Orthorhombic Zr3Mn2Ge6 from first principles

The starting structure is that of Hf3V2Ga6 (Pmmn), with V replaced by Mn, Hf replaced by Zr, and Ga replaced by Ge.

Method
VASP relaxed the atoms and the lattice in PBE, with PBE PAW potentials (Mn_pv, Ge_d, Zr_sv), a 520 eV cutoff, Gaussian smearing of 0.1 eV and 5×4×3 k-points along the computed cell's own vectors. The spins are collinear and spin–orbit coupling is left out, so no moment has an orbital part. An atom's moment is the part within a sphere round it, so the atoms' moments needn't add up to the cell's. In a test, such moments on V to Ni lay typically 0.2 to 0.4 μB from measured ordered moments. In a test, a search of spin orders like the one below ended with antiparallel spins for three in four known antiferromagnets, and with parallel ones for seven in eight ferromagnets.

Computing times, on virtual CPUs of a shared server
Method | k-points | Work | Runs | Total CPU time
PBE (VASP) | 5×4×3 | 1 cell of 22 atoms, relaxed | 5 | 6.1 h
A total includes any relaxation, mostly from another method's geometry, and further runs for band edges, spin states, other properties or references, whose cells and meshes can differ.

The atoms moved far, or the cell changed much in shape, as it relaxed. So its bonds may not be those of the starting structure. The PBE formation energy is against the pure elements, each relaxed by the same method, and has no fitted corrections. In a test on known compounds, such values lay typically 0.05 eV per atom from measured enthalpies, and over 0.18 in one case of ten. It doesn't show whether the crystal is stable against other compounds.

Results
Net spin moment of the 22-atom cell: PBE gives 7.91 μB
Formation energy: PBE gives −0.448 eV/atom
Volume: PBE gives 17.11 Å³ per atom

In PBE the state given has parallel spins, and no gap or one of under 0.1 eV. Its spins started with sizes of 4 μB on Mn. The crystal was first relaxed from a start with parallel spins, and two other patterns of signs were then tried at that geometry. The first state is the one given. The nearest other had antiparallel spins that cancel, and lay 52 meV per atom of Mn above it. An order that wasn't tried may lie lower. The relaxation kept the symmetry of the atoms and their starting spins. Any distortions of under 0.02 Å were then averaged out.

Structure
The crystal is orthorhombic (Pmmn). Its 22-atom cell in JSON:
{"lattice_angstrom": [[5.3931, 0.0, 0.0], [0.0, 7.9745, 0.0], [0.0, 0.0, 8.7547]], "species": ["Mn", "Mn", "Mn", "Mn", "Ge", "Ge", "Ge", "Ge", "Ge", "Ge", "Ge", "Ge", "Ge", "Ge", "Ge", "Ge", "Zr", "Zr", "Zr", "Zr", "Zr", "Zr"], "fractional": [[0.25, 0.25, 0.5], [0.25, 0.75, 0.5], [0.75, 0.25, 0.5], [0.75, 0.75, 0.5], [0.5, 0.1567, 0.2711], [0.5, 0.8433, 0.2711], [0.0, 0.3433, 0.7289], [0.0, 0.6567, 0.7289], [0.5, 0.5, 0.6021], [0.0, 0.0, 0.3979], [0.0, 0.5, 0.4052], [0.5, 0.0, 0.5948], [0.2513, 0.5, 0.9976], [0.7487, 0.5, 0.9976], [0.2487, 0.0, 0.0024], [0.7513, 0.0, 0.0024], [0.5, 0.7547, 0.8341], [0.5, 0.2453, 0.8341], [0.0, 0.7453, 0.1659], [0.0, 0.2547, 0.1659], [0.5, 0.5, 0.2858], [0.0, 0.0, 0.7142]]}

Spin moments in μB, in the same order of atoms:
PBE: 2.11 2.11 2.11 2.11 −0.02 −0.02 −0.02 −0.02 −0.05 −0.05 −0.06 −0.06 0.01 0.01 0.01 0.01 −0.02 −0.02 −0.02 −0.02 −0.10 −0.10